Relaxed structures: AuCoS2

In AuCoS2, every Au atom was replaced by Cu, In or Hg. Each began in the structure of AuCoS2, and the atoms and the lattice relaxed within its symmetry.

AuCoS2 (P63/mmc), relaxed in PBEsol (VASP):
{"group": "P6_3/mmc", "cell": {"a": 3.311, "c": 13.692}, "sites": [["Au", "2c", "1/3", "2/3", 0.25], ["Co", "2a", 0, 0, 0], ["S", "4f", "1/3", "2/3", 0.0815]]}

AuCoS2 (P63/mmc), relaxed in LDA (SIESTA):
{"group": "P6_3/mmc", "cell": {"a": 3.268, "c": 13.744}, "sites": [["Au", "2c", "1/3", "2/3", 0.25], ["Co", "2a", 0, 0, 0], ["S", "4f", "1/3", "2/3", 0.0816]]}

CuCoS2 (P63/mmc), relaxed in LDA (SIESTA):
{"group": "P6_3/mmc", "cell": {"a": 3.277, "c": 13.049}, "sites": [["Co", "2a", 0, 0, 0], ["Cu", "2c", "1/3", "2/3", 0.25], ["S", "4f", "1/3", "2/3", 0.0865]]}

InCoS2 (P63/mmc), relaxed in PBEsol (VASP):
{"group": "P6_3/mmc", "cell": {"a": 3.322, "c": 15.176}, "sites": [["Co", "2a", 0, 0, 0], ["In", "2c", "1/3", "2/3", 0.25], ["S", "4f", "1/3", "2/3", 0.0727]]}

InCoS2 (P63/mmc), relaxed in LDA (SIESTA):
{"group": "P6_3/mmc", "cell": {"a": 3.302, "c": 15.162}, "sites": [["Co", "2a", 0, 0, 0], ["In", "2c", "1/3", "2/3", 0.25], ["S", "4f", "1/3", "2/3", 0.073]]}

HgCoS2 (P63/mmc), unstable to distortion according to a learned potential, relaxed in PBEsol (VASP):
{"group": "P6_3/mmc", "cell": {"a": 3.34, "c": 14.646}, "sites": [["Co", "2a", 0, 0, 0], ["Hg", "2c", "1/3", "2/3", 0.25], ["S", "4f", "1/3", "2/3", 0.0748]]}

HgCoS2 (P63/mmc), unstable to distortion according to a learned potential, relaxed in LDA (SIESTA):
{"group": "P6_3/mmc", "cell": {"a": 3.3, "c": 14.597}, "sites": [["Co", "2a", 0, 0, 0], ["Hg", "2c", "1/3", "2/3", 0.25], ["S", "4f", "1/3", "2/3", 0.0758]]}

HgCoS2 (P63/mmc), held on the lattice of AuCoS2, relaxed in r2SCAN (VASP):
{"group": "P6_3/mmc", "cell": {"a": 3.355, "c": 13.808}, "sites": [["Co", "2a", 0, 0, 0], ["Hg", "2c", "1/3", "2/3", 0.25], ["S", "4f", "1/3", "2/3", 0.0778]]}

HgCoS2 (P63/mmc), held on the lattice of AuCoS2, relaxed in PBEsol (VASP):
{"group": "P6_3/mmc", "cell": {"a": 3.31, "c": 13.694}, "sites": [["Co", "2a", 0, 0, 0], ["Hg", "2c", "1/3", "2/3", 0.25], ["S", "4f", "1/3", "2/3", 0.077]]}

HgCoS2 (P63/mmc), held on the lattice of AuCoS2, relaxed in LDA (SIESTA):
{"group": "P6_3/mmc", "cell": {"a": 3.267, "c": 13.749}, "sites": [["Co", "2a", 0, 0, 0], ["Hg", "2c", "1/3", "2/3", 0.25], ["S", "4f", "1/3", "2/3", 0.0777]]}
